Relaxed structures: HfZrNbN2

In HfZrNbN2, every Hf atom was replaced by Ti, Mo or Ru. Each began in the structure of HfZrNbN2, and the atoms and the lattice relaxed within its symmetry.

HfZrNbN2 (R3m), relaxed in PBEsol (VASP):
{"group": "R3m", "cell": {"a": 3.171, "c": 22.794}, "sites": [["Hf", "3a", 0, 0, 0.7804], ["N", "3a", 0, 0, 0.3918], ["N", "3a", 0, 0, 0.6068], ["Nb", "3a", 0, 0, 0.2222], ["Zr", "3a", 0, 0, 0.9988]]}

TiZrNbN2 (R3m), relaxed in PBEsol (VASP):
{"group": "R3m", "cell": {"a": 3.097, "c": 22.398}, "sites": [["N", "3a", 0, 0, 0.3939], ["N", "3a", 0, 0, 0.6043], ["Nb", "3a", 0, 0, 0.7811], ["Ti", "3a", 0, 0, 0.2215], ["Zr", "3a", 0, 0, 0.9992]]}

MoZrNbN2 (R3m), unstable to distortion according to a learned potential, relaxed in PBEsol (VASP):
{"group": "R3m", "cell": {"a": 3.087, "c": 22.397}, "sites": [["Mo", "3a", 0, 0, 0.7782], ["N", "3a", 0, 0, 0.3956], ["N", "3a", 0, 0, 0.6068], ["Nb", "3a", 0, 0, 0.2184], ["Zr", "3a", 0, 0, 0.001]]}

RuZrNbN2 (R3m), relaxed in PBEsol (VASP):
{"group": "R3m", "cell": {"a": 3.113, "c": 21.764}, "sites": [["N", "3a", 0, 0, 0.3999], ["N", "3a", 0, 0, 0.6075], ["Nb", "3a", 0, 0, 0.2173], ["Ru", "3a", 0, 0, 0.7732], ["Zr", "3a", 0, 0, 0.0022]]}

MoZrNbN2 (R3m), held on the lattice of HfZrNbN2, relaxed in r2SCAN (VASP):
{"group": "R3m", "cell": {"a": 3.187, "c": 23.007}, "sites": [["Mo", "3a", 0, 0, 0.7769], ["N", "3a", 0, 0, 0.3943], ["N", "3a", 0, 0, 0.6083], ["Nb", "3a", 0, 0, 0.219], ["Zr", "3a", 0, 0, 0.0014]]}

MoZrNbN2 (R3m), held on the lattice of HfZrNbN2, relaxed in PBEsol (VASP):
{"group": "R3m", "cell": {"a": 3.171, "c": 22.794}, "sites": [["Mo", "3a", 0, 0, 0.7768], ["N", "3a", 0, 0, 0.3953], ["N", "3a", 0, 0, 0.6074], ["Nb", "3a", 0, 0, 0.2193], ["Zr", "3a", 0, 0, 0.0013]]}
